Relaxed structures: Ba3CaTa2O9

Shear strain was applied to Ba3CaTa2O9 between [1-100] and [11-20]. The strain is the decrease of the right angle between them, in hundredths of a radian. Indices refer to the conventional cell of the ordered crystal (P-3m1). On the cubic axes of the simpler crystal in which Ca and Ta aren't told apart, [11-20] is of the type <110> and [1-100] is of the type <211>. Only the atoms relaxed in the strained cells.

Ba3CaTa2O9 (P-3m1), relaxed in r2SCAN (our DFT code):
{"group": "P-3m1", "cell": {"a": 5.908, "c": 7.298}, "sites": [["Ba", "1a", 0, 0, 0], ["Ba", "2d", "1/3", "2/3", 0.3325], ["Ca", "1b", 0, 0, 0.5], ["O", "3e", 0, 0.5, 0], ["O", "6i", 0.1772, 0.3544, 0.687], ["Ta", "2d", "1/3", "2/3", 0.8316]]}

Ba3CaTa2O9 (P-3m1), relaxed in BEEF-vdW (VASP):
{"group": "P-3m1", "cell": {"a": 5.97, "c": 7.379}, "sites": [["Ba", "1a", 0, 0, 0], ["Ba", "2d", "1/3", "2/3", 0.3292], ["Ca", "1b", 0, 0, 0.5], ["O", "3e", 0, 0.5, 0], ["O", "6i", 0.1772, 0.3544, 0.6872], ["Ta", "2d", "1/3", "2/3", 0.8307]]}

Ba3CaTa2O9 (P-3m1), relaxed in rVV10 (VASP):
{"group": "P-3m1", "cell": {"a": 5.963, "c": 7.357}, "sites": [["Ba", "1a", 0, 0, 0], ["Ba", "2d", "1/3", "2/3", 0.3343], ["Ca", "1b", 0, 0, 0.5], ["O", "3e", 0, 0.5, 0], ["O", "6i", 0.1764, 0.3528, 0.6855], ["Ta", "2d", "1/3", "2/3", 0.8314]]}

Ba3CaTa2O9 (P-3m1), relaxed in r2SCAN+SOC (our DFT code):
{"group": "P-3m1", "cell": {"a": 5.906, "c": 7.297}, "sites": [["Ba", "1a", 0, 0, 0], ["Ba", "2d", "1/3", "2/3", 0.3324], ["Ca", "1b", 0, 0, 0.5], ["O", "3e", 0, 0.5, 0], ["O", "6i", 0.1772, 0.3544, 0.687], ["Ta", "2d", "1/3", "2/3", 0.8316]]}

Ba3CaTa2O9 (P-3m1), +1.5% shear strain between [1-100] and [11-20], relaxed in r2SCAN (our DFT code):
{"group": "P-1", "cell": {"a": 5.87, "b": 5.908, "c": 7.298, "alpha": 90.0, "beta": 90.0, "gamma": 119.35}, "sites": [["Ba", "1a", 0, 0, 0], ["Ba", "2i", 0.3333, 0.6664, 0.6675], ["Ca", "1b", 0, 0, 0.5], ["O", "1c", 0, 0.5, 0], ["O", "1d", 0.5, 0, 0], ["O", "1e", 0.5, 0.5, 0], ["O", "2i", 0.1756, 0.8227, 0.3124], ["O", "2i", 0.1787, 0.3559, 0.3136], ["O", "2i", 0.3544, 0.1788, 0.6869], ["Ta", "2i", 0.3333, 0.6665, 0.1684]]}

Ba3CaTa2O9 (P-3m1), +1.5% shear strain between [1-100] and [11-20], relaxed in PBEsol (our DFT code):
{"group": "P-1", "cell": {"a": 5.836, "b": 5.874, "c": 7.261, "alpha": 90.0, "beta": 90.0, "gamma": 119.35}, "sites": [["Ba", "1a", 0, 0, 0], ["Ba", "2i", 0.3332, 0.6661, 0.6677], ["Ca", "1b", 0, 0, 0.5], ["O", "1c", 0, 0.5, 0], ["O", "1d", 0.5, 0, 0], ["O", "1e", 0.5, 0.5, 0], ["O", "2i", 0.1744, 0.8238, 0.3127], ["O", "2i", 0.1778, 0.3542, 0.3143], ["O", "2i", 0.3526, 0.1778, 0.6864], ["Ta", "2i", 0.3333, 0.6666, 0.1684]]}

Ba3CaTa2O9 (P-3m1), +1.5% shear strain between [1-100] and [11-20], relaxed in BEEF-vdW (VASP):
{"group": "P-1", "cell": {"a": 5.931, "b": 5.97, "c": 7.38, "alpha": 90.0, "beta": 90.0, "gamma": 119.35}, "sites": [["Ba", "1a", 0, 0, 0], ["Ba", "2i", 0.3333, 0.6662, 0.6709], ["Ca", "1b", 0, 0, 0.5], ["O", "1c", 0, 0.5, 0], ["O", "1d", 0.5, 0, 0], ["O", "1e", 0.5, 0.5, 0], ["O", "2i", 0.1756, 0.8228, 0.3121], ["O", "2i", 0.1787, 0.3559, 0.3134], ["O", "2i", 0.3545, 0.1788, 0.6872], ["Ta", "2i", 0.3333, 0.6664, 0.1693]]}

Ba3CaTa2O9 (P-3m1), +1.5% shear strain between [1-100] and [11-20], relaxed in r2SCAN+SOC (our DFT code):
{"group": "P-1", "cell": {"a": 5.868, "b": 5.907, "c": 7.297, "alpha": 90.0, "beta": 90.0, "gamma": 119.35}, "sites": [["Ba", "1a", 0, 0, 0], ["Ba", "2i", 0.3333, 0.6664, 0.6676], ["Ca", "1b", 0, 0, 0.5], ["O", "1c", 0, 0.5, 0], ["O", "1d", 0.5, 0, 0], ["O", "1e", 0.5, 0.5, 0], ["O", "2i", 0.1756, 0.8227, 0.3123], ["O", "2i", 0.1787, 0.3559, 0.3135], ["O", "2i", 0.3545, 0.1788, 0.687], ["Ta", "2i", 0.3333, 0.6665, 0.1684]]}

Ba3CaTa2O9 (P-3m1), +3% shear strain between [1-100] and [11-20], relaxed in r2SCAN (our DFT code):
{"group": "P-1", "cell": {"a": 5.831, "b": 5.909, "c": 7.298, "alpha": 90.0, "beta": 90.0, "gamma": 118.71}, "sites": [["Ba", "1a", 0, 0, 0], ["Ba", "2i", 0.3331, 0.6661, 0.6675], ["Ca", "1b", 0, 0, 0.5], ["O", "1c", 0, 0.5, 0], ["O", "1d", 0.5, 0, 0], ["O", "1e", 0.5, 0.5, 0], ["O", "2i", 0.1738, 0.8226, 0.3117], ["O", "2i", 0.1801, 0.3573, 0.3142], ["O", "2i", 0.3546, 0.1804, 0.6868], ["Ta", "2i", 0.3333, 0.6662, 0.1684]]}

Ba3CaTa2O9 (P-3m1), +3% shear strain between [1-100] and [11-20], relaxed in PBEsol (our DFT code):
{"group": "P-1", "cell": {"a": 5.797, "b": 5.874, "c": 7.261, "alpha": 90.0, "beta": 90.0, "gamma": 118.71}, "sites": [["Ba", "1a", 0, 0, 0], ["Ba", "2i", 0.333, 0.6654, 0.6676], ["Ca", "1b", 0, 0, 0.5], ["O", "1c", 0, 0.5, 0], ["O", "1d", 0.5, 0, 0], ["O", "1e", 0.5, 0.5, 0], ["O", "2i", 0.1723, 0.8237, 0.3117], ["O", "2i", 0.1793, 0.3558, 0.315], ["O", "2i", 0.3529, 0.1793, 0.6861], ["Ta", "2i", 0.3332, 0.6665, 0.1684]]}

Ba3CaTa2O9 (P-3m1), +3% shear strain between [1-100] and [11-20], relaxed in BEEF-vdW (VASP):
{"group": "P-1", "cell": {"a": 5.893, "b": 5.971, "c": 7.38, "alpha": 90.0, "beta": 90.0, "gamma": 118.71}, "sites": [["Ba", "1a", 0, 0, 0], ["Ba", "2i", 0.333, 0.6657, 0.6708], ["Ca", "1b", 0, 0, 0.5], ["O", "1c", 0, 0.5, 0], ["O", "1d", 0.5, 0, 0], ["O", "1e", 0.5, 0.5, 0], ["O", "2i", 0.1738, 0.8227, 0.3114], ["O", "2i", 0.18, 0.3574, 0.314], ["O", "2i", 0.3547, 0.1805, 0.6869], ["Ta", "2i", 0.3332, 0.6662, 0.1693]]}

Ba3CaTa2O9 (P-3m1), +3% shear strain between [1-100] and [11-20], relaxed in r2SCAN+SOC (our DFT code):
{"group": "P-1", "cell": {"a": 5.83, "b": 5.907, "c": 7.297, "alpha": 90.0, "beta": 90.0, "gamma": 118.71}, "sites": [["Ba", "1a", 0, 0, 0], ["Ba", "2i", 0.3331, 0.6661, 0.6675], ["Ca", "1b", 0, 0, 0.5], ["O", "1c", 0, 0.5, 0], ["O", "1d", 0.5, 0, 0], ["O", "1e", 0.5, 0.5, 0], ["O", "2i", 0.1738, 0.8226, 0.3117], ["O", "2i", 0.1801, 0.3573, 0.3141], ["O", "2i", 0.3547, 0.1804, 0.6868], ["Ta", "2i", 0.3333, 0.6662, 0.1684]]}

Ba3CaTa2O9 (P-3m1), +4.5% shear strain between [1-100] and [11-20], relaxed in r2SCAN (our DFT code):
{"group": "P-1", "cell": {"a": 5.793, "b": 5.909, "c": 7.298, "alpha": 90.0, "beta": 90.0, "gamma": 118.05}, "sites": [["Ba", "1a", 0, 0, 0], ["Ba", "2i", 0.3327, 0.6656, 0.6675], ["Ca", "1b", 0, 0, 0.5], ["O", "1c", 0, 0.5, 0], ["O", "1d", 0.5, 0, 0], ["O", "1e", 0.5, 0.5, 0], ["O", "2i", 0.1714, 0.8221, 0.3109], ["O", "2i", 0.1816, 0.3586, 0.3147], ["O", "2i", 0.3551, 0.1818, 0.6864], ["Ta", "2i", 0.3332, 0.666, 0.1685]]}

Ba3CaTa2O9 (P-3m1), +4.5% shear strain between [1-100] and [11-20], relaxed in PBEsol (our DFT code):
{"group": "P-1", "cell": {"a": 5.76, "b": 5.875, "c": 7.261, "alpha": 90.0, "beta": 90.0, "gamma": 118.05}, "sites": [["Ba", "1a", 0, 0, 0], ["Ba", "2i", 0.3324, 0.6645, 0.6676], ["Ca", "1b", 0, 0, 0.5], ["O", "1c", 0, 0.5, 0], ["O", "1d", 0.5, 0, 0], ["O", "1e", 0.5, 0.5, 0], ["O", "2i", 0.1693, 0.8229, 0.3107], ["O", "2i", 0.1809, 0.3573, 0.3156], ["O", "2i", 0.3536, 0.1805, 0.6856], ["Ta", "2i", 0.3331, 0.6664, 0.1684]]}

Ba3CaTa2O9 (P-3m1), +4.5% shear strain between [1-100] and [11-20], relaxed in BEEF-vdW (VASP):
{"group": "P-1", "cell": {"a": 5.854, "b": 5.972, "c": 7.38, "alpha": 90.0, "beta": 90.0, "gamma": 118.05}, "sites": [["Ba", "1a", 0, 0, 0], ["Ba", "2i", 0.3327, 0.6652, 0.6707], ["Ca", "1b", 0, 0, 0.5], ["O", "1c", 0, 0.5, 0], ["O", "1d", 0.5, 0, 0], ["O", "1e", 0.5, 0.5, 0], ["O", "2i", 0.1719, 0.8226, 0.3107], ["O", "2i", 0.1812, 0.3587, 0.3145], ["O", "2i", 0.3551, 0.1823, 0.6866], ["Ta", "2i", 0.3331, 0.6659, 0.1694]]}

Ba3CaTa2O9 (P-3m1), +4.5% shear strain between [1-100] and [11-20], relaxed in rVV10 (VASP):
{"group": "P-1", "cell": {"a": 5.847, "b": 5.964, "c": 7.357, "alpha": 90.0, "beta": 90.0, "gamma": 118.05}, "sites": [["Ba", "1a", 0, 0, 0], ["Ba", "2i", 0.3329, 0.6662, 0.6656], ["Ca", "1b", 0, 0, 0.5], ["O", "1c", 0, 0.5, 0], ["O", "1d", 0.5, 0, 0], ["O", "1e", 0.5, 0.5, 0], ["O", "2i", 0.171, 0.8232, 0.3123], ["O", "2i", 0.1804, 0.3569, 0.3162], ["O", "2i", 0.3536, 0.1808, 0.6849], ["Ta", "2i", 0.3331, 0.666, 0.1687]]}

Ba3CaTa2O9 (P-3m1), +4.5% shear strain between [1-100] and [11-20], relaxed in r2SCAN+SOC (our DFT code):
{"group": "P-1", "cell": {"a": 5.792, "b": 5.908, "c": 7.297, "alpha": 90.0, "beta": 90.0, "gamma": 118.05}, "sites": [["Ba", "1a", 0, 0, 0], ["Ba", "2i", 0.3327, 0.6658, 0.6675], ["Ca", "1b", 0, 0, 0.5], ["O", "1c", 0, 0.5, 0], ["O", "1d", 0.5, 0, 0], ["O", "1e", 0.5, 0.5, 0], ["O", "2i", 0.1718, 0.8223, 0.3109], ["O", "2i", 0.1815, 0.3586, 0.3146], ["O", "2i", 0.355, 0.182, 0.6865], ["Ta", "2i", 0.3332, 0.666, 0.1685]]}
